Relaxed structures: SnSi2

In SnSi2, a fraction x of the Sn atoms was replaced by C. Every composition used one cell of 12 atoms with 4 of these sites, and the atoms and the lattice relaxed.

SnSi2 (Fddd), relaxed in PBEsol (VASP):
{"group": "Fddd", "origin": 2, "cell": {"a": 5.78, "b": 5.78, "c": 17.526}, "sites": [["Si", "16g", 0.125, 0.125, 0.2861], ["Sn", "8b", 0.125, 0.125, 0.625]]}

CSi2 (Fddd), relaxed in PBEsol (VASP):
{"group": "Fddd", "origin": 2, "cell": {"a": 4.573, "b": 4.578, "c": 14.765}, "sites": [["C", "8b", 0.125, 0.125, 0.625], ["Si", "16g", 0.125, 0.125, 0.3061]]}
